Relaxed structures: LaZnAsO

In LaZnAsO, every La atom was replaced by In, Gd, Er or Bi. Each began in the structure of LaZnAsO, and the atoms and the lattice relaxed within its symmetry.

LaZnAsO (R-3m), relaxed in PBEsol:
{"group": "R-3m", "cell": {"a": 4.068, "c": 31.698}, "sites": [["As", "6c", 0, 0, 0.3863], ["La", "6c", 0, 0, 0.1195], ["O", "6c", 0, 0, 0.1942], ["Zn", "6c", 0, 0, 0.3046]]}

ErZnAsO (R-3m), held on the lattice of LaZnAsO, spin-polarized, relaxed in PBEsol:
{"group": "R-3m", "cell": {"a": 4.068, "c": 31.694}, "sites": [["As", "6c", 0, 0, 0.3883], ["Er", "6c", 0, 0, 0.1249], ["O", "6c", 0, 0, 0.1941], ["Zn", "6c", 0, 0, 0.3052]]}
